CoSnO3 (R3c)

CoSnO3 was modelled from MnSnO3 (R3c) by replacing Mn by Co.

Method
Structure relaxed by PBE in the program VASP. Also run on that structure: local-orbital PBE+U (GPAW; U = 3.3 eV on Co 3d, U = 3.9 eV on Mn 3d). Relaxed separately: the machine-learned potential PET-OMat-S.

Computing times, on virtual CPUs of a shared server
Method | k-points | One run
PBE (VASP) | 7×7×7 | not given
PBE+U (GPAW) | 7×7×7 | 13 min on 6 CPUs
PET-OMat-S | n/a | under 1 s on 1 CPU
One run is the wall time to compute the 10-atom cell from scratch, at fixed geometry with those k-points, plus any analysis of its bands, orbitals and charges, which differs between methods.

The density of states is a broadened average over interpolated bands, and can be 20% or more from the value at the Fermi level itself. Bulk CoSnO3 was computed with parallel spins. At its relaxed geometry under PBE, one antiparallel start ends about 60 meV per magnetic atom lower, so the moment, gap and stability given are not the ground state's. A review of the runs doubts the density of states, as the average over energy may be far from the value at the Fermi level itself, and can even change the other way.

Properties
Property | Method and value
Band gap (eV) | PBE gives 0.00, PBE+U gives 0.46
Formation energy (eV/atom) | PBE gives −1.197
Spin moment per atom (μB) | PBE gives 0.60, PBE+U gives 0.60
Volume per atom (Å³) | PBE gives 11.62, PET-OMat-S gives 11.66
Bulk modulus (GPa) | PET-OMat-S gives 166
Density of states within 0.4 eV of E_F (states/eV per atom) | PBE gives 0.34

It has no band gap in PBE, and the states at the Fermi level are mainly Co d.

Stability
At 0 K, PET-OMat-S finds no imaginary vibration in a supercell of 80 atoms.

Structure
data_CoSnO3
_symmetry_space_group_name_H-M 'R3c'
_symmetry_Int_Tables_number 161
_cell_length_a 5.332
_cell_length_b 5.332
_cell_length_c 14.161
_cell_angle_alpha 90
_cell_angle_beta 90
_cell_angle_gamma 120
loop_
_atom_site_label
_atom_site_fract_x
_atom_site_fract_y
_atom_site_fract_z
O1 0.3665 0.0294 0.0856
Co1 0 0 0.1401
Sn1 0 0 0.3531